Relaxed structures: TiSiO4

Hydrostatic pressure was applied to TiSiO4. The atoms and the lattice relaxed at each pressure.

TiSiO4 (Cmmm), relaxed in r2SCAN (our DFT code):
{"group": "Cmmm", "cell": {"a": 6.221, "b": 6.29, "c": 2.788}, "sites": [["O", "4h", 0.2107, 0, 0.5], ["O", "4i", 0, 0.3172, 0], ["Si", "2c", 0, 0.5, 0.5], ["Ti", "2a", 0, 0, 0]]}

TiSiO4 (Cmmm), relaxed in vdW-DF3-opt1 (Quantum ESPRESSO):
{"group": "Cmmm", "cell": {"a": 6.246, "b": 6.302, "c": 2.794}, "sites": [["O", "4h", 0.2101, 0, 0.5], ["O", "4i", 0, 0.3164, 0], ["Si", "2c", 0, 0.5, 0.5], ["Ti", "2a", 0, 0, 0]]}

TiSiO4 (Cmmm), relaxed in revTPSS (VASP):
{"group": "Cmmm", "cell": {"a": 6.27, "b": 6.326, "c": 2.803}, "sites": [["O", "4h", 0.2119, 0, 0.5], ["O", "4i", 0, 0.3172, 0], ["Si", "2c", 0, 0.5, 0.5], ["Ti", "2a", 0, 0, 0]]}

TiSiO4 (Cmmm), at 5 GPa, relaxed in r2SCAN (our DFT code):
{"group": "Cmmm", "cell": {"a": 6.179, "b": 6.244, "c": 2.777}, "sites": [["O", "4h", 0.2113, 0, 0.5], ["O", "4i", 0, 0.3166, 0], ["Si", "2c", 0, 0.5, 0.5], ["Ti", "2a", 0, 0, 0]]}

TiSiO4 (Cmmm), at 5 GPa, relaxed in vdW-DF3-opt1 (Quantum ESPRESSO):
{"group": "Cmmm", "cell": {"a": 6.203, "b": 6.254, "c": 2.782}, "sites": [["O", "4h", 0.2108, 0, 0.5], ["O", "4i", 0, 0.3158, 0], ["Si", "2c", 0, 0.5, 0.5], ["Ti", "2a", 0, 0, 0]]}

TiSiO4 (Cmmm), at 5 GPa, relaxed in revTPSS (VASP):
{"group": "Cmmm", "cell": {"a": 6.227, "b": 6.278, "c": 2.791}, "sites": [["O", "4h", 0.2126, 0, 0.5], ["O", "4i", 0, 0.3166, 0], ["Si", "2c", 0, 0.5, 0.5], ["Ti", "2a", 0, 0, 0]]}

TiSiO4 (Cmmm), at 10 GPa, relaxed in r2SCAN (our DFT code):
{"group": "Cmmm", "cell": {"a": 6.142, "b": 6.202, "c": 2.766}, "sites": [["O", "4h", 0.2119, 0, 0.5], ["O", "4i", 0, 0.3161, 0], ["Si", "2c", 0, 0.5, 0.5], ["Ti", "2a", 0, 0, 0]]}

TiSiO4 (Cmmm), at 10 GPa, relaxed in PBEsol (our DFT code):
{"group": "Cmmm", "cell": {"a": 6.153, "b": 6.201, "c": 2.759}, "sites": [["O", "4h", 0.2113, 0, 0.5], ["O", "4i", 0, 0.3155, 0], ["Si", "2c", 0, 0.5, 0.5], ["Ti", "2a", 0, 0, 0]]}

TiSiO4 (Cmmm), at 10 GPa, relaxed in vdW-DF3-opt1 (Quantum ESPRESSO):
{"group": "Cmmm", "cell": {"a": 6.164, "b": 6.212, "c": 2.771}, "sites": [["O", "4h", 0.2114, 0, 0.5], ["O", "4i", 0, 0.3153, 0], ["Si", "2c", 0, 0.5, 0.5], ["Ti", "2a", 0, 0, 0]]}

TiSiO4 (Cmmm), at 10 GPa, relaxed in revTPSS (VASP):
{"group": "Cmmm", "cell": {"a": 6.189, "b": 6.236, "c": 2.779}, "sites": [["O", "4h", 0.2131, 0, 0.5], ["O", "4i", 0, 0.3161, 0], ["Si", "2c", 0, 0.5, 0.5], ["Ti", "2a", 0, 0, 0]]}

TiSiO4 (Cmmm), at 15 GPa, relaxed in r2SCAN (our DFT code):
{"group": "Cmmm", "cell": {"a": 6.108, "b": 6.165, "c": 2.756}, "sites": [["O", "4h", 0.2124, 0, 0.5], ["O", "4i", 0, 0.3156, 0], ["Si", "2c", 0, 0.5, 0.5], ["Ti", "2a", 0, 0, 0]]}

TiSiO4 (Cmmm), at 15 GPa, relaxed in PBEsol (our DFT code):
{"group": "Cmmm", "cell": {"a": 6.117, "b": 6.163, "c": 2.748}, "sites": [["O", "4h", 0.2119, 0, 0.5], ["O", "4i", 0, 0.3151, 0], ["Si", "2c", 0, 0.5, 0.5], ["Ti", "2a", 0, 0, 0]]}

TiSiO4 (Cmmm), at 15 GPa, relaxed in vdW-DF3-opt1 (Quantum ESPRESSO):
{"group": "Cmmm", "cell": {"a": 6.128, "b": 6.173, "c": 2.759}, "sites": [["O", "4h", 0.2119, 0, 0.5], ["O", "4i", 0, 0.3149, 0], ["Si", "2c", 0, 0.5, 0.5], ["Ti", "2a", 0, 0, 0]]}

TiSiO4 (Cmmm), at 15 GPa, relaxed in revTPSS (VASP):
{"group": "Cmmm", "cell": {"a": 6.154, "b": 6.197, "c": 2.767}, "sites": [["O", "4h", 0.2136, 0, 0.5], ["O", "4i", 0, 0.3157, 0], ["Si", "2c", 0, 0.5, 0.5], ["Ti", "2a", 0, 0, 0]]}

TiSiO4 (Cmmm), at 20 GPa, relaxed in r2SCAN (our DFT code):
{"group": "Cmmm", "cell": {"a": 6.077, "b": 6.13, "c": 2.745}, "sites": [["O", "4h", 0.2128, 0, 0.5], ["O", "4i", 0, 0.3153, 0], ["Si", "2c", 0, 0.5, 0.5], ["Ti", "2a", 0, 0, 0]]}

TiSiO4 (Cmmm), at 20 GPa, relaxed in PBEsol (our DFT code):
{"group": "Cmmm", "cell": {"a": 6.085, "b": 6.127, "c": 2.738}, "sites": [["O", "4h", 0.2123, 0, 0.5], ["O", "4i", 0, 0.3147, 0], ["Si", "2c", 0, 0.5, 0.5], ["Ti", "2a", 0, 0, 0]]}

TiSiO4 (Cmmm), at 20 GPa, relaxed in vdW-DF3-opt1 (Quantum ESPRESSO):
{"group": "Cmmm", "cell": {"a": 6.096, "b": 6.138, "c": 2.749}, "sites": [["O", "4h", 0.2124, 0, 0.5], ["O", "4i", 0, 0.3145, 0], ["Si", "2c", 0, 0.5, 0.5], ["Ti", "2a", 0, 0, 0]]}

TiSiO4 (Cmmm), at 20 GPa, relaxed in revTPSS (VASP):
{"group": "Cmmm", "cell": {"a": 6.122, "b": 6.162, "c": 2.756}, "sites": [["O", "4h", 0.214, 0, 0.5], ["O", "4i", 0, 0.3154, 0], ["Si", "2c", 0, 0.5, 0.5], ["Ti", "2a", 0, 0, 0]]}
